Computed properties of Mn2Ni12InGa (I4/mmm)

This crystal was modelled from MnNi6Ga (P4/mmm) by replacing 50% of the Ga by In in an ordered pattern.

Method
The geometry is from r2SCAN (VASP, 500 eV cutoff) under symmetry constraints. Single-point runs followed with optPBE-vdW (VASP). Values from PBEsol (VASP) and the machine-learned potential SevenNet-0 follow a separate relaxation.

Computing times, on virtual CPUs of a shared Intel Xeon server
Method | k-points | One run
r2SCAN (VASP) | 6×6×6 | not given
r2SCAN (GPAW) | 6×6×6 | 63 min on 8 CPUs
PBEsol (VASP) | 6×6×6 | not given
optPBE-vdW (VASP) | 6×6×6 | not given
SevenNet-0 | n/a | under 1 s on 1 CPU
PBEsol+DMFT (w2dynamics) | 8×8×8 | not given
One run is the wall time to compute the 16-atom cell from scratch, at fixed geometry with those k-points, plus any analysis of its bands, orbitals and charges, which differs between methods. DMFT's k-points and times are for primitive cells, which can have fewer atoms, and one run covers its bands and all the iterations of its loop.

r2SCAN tends to overstate a metal's moments. The formation energy's elemental references include antiferromagnetic fcc Mn. optPBE-vdW is a nonlocal van der Waals functional whose exchange was fitted to molecular dimers. The density of states is a broadened average over interpolated bands, and can be 20% or more from the value at the Fermi level itself. The spins were started parallel, and another order may lie lower.

Structure
Tetragonal, I4/mmm (No. 139), with a = 5.104 Å, c = 14.195 Å
Mn 4e (0, 0, 0.2463)
Ni 4d (0, 1/2, 1/4), 4c (0, 1/2, 0), 16m (0.257, 0.257, 0.1279)
In 2a (0, 0, 0)
Ga 2b (0, 0, 1/2)

Properties
Property | r2SCAN | PBEsol | SevenNet-0 | optPBE-vdW
Formation energy (eV/atom) | −0.176 | −0.136 | −0.107 | n/a
Spin moment per atom (μB) | 0.82 | 0.61 | n/a | 0.65
Volume per atom (Å³) | 11.56 | 11.24 | 11.60 | n/a
Bulk modulus (GPa) | n/a | n/a | 138 | n/a
Density of states within 0.4 eV of E_F (states/eV per atom) | 0.66 | 1.12 | n/a | 1.09

It has no band gap in r2SCAN, and the states at the Fermi level are mainly Ni d. Dynamical mean-field theory (PBEsol+DMFT in w2dynamics; U = 6 eV and J = 0.76 eV on Mn d; U = 8.5 eV and J = 0.93 eV on Ni d) describes the paramagnet at 600 K. Such results depend on U and J. The paramagnet is a metal whose carriers scatter off the localised d electrons of Mn, so no mass enhancement is given. It has unscreened d moments of up to 3.4 μB.

Stability
At 0 K, SevenNet-0 finds no imaginary vibration in a supercell of 64 atoms. Its r2SCAN energy of mixing from MnNi6Ga and MnNi6In in the P4/mmm structure is +8 meV/atom.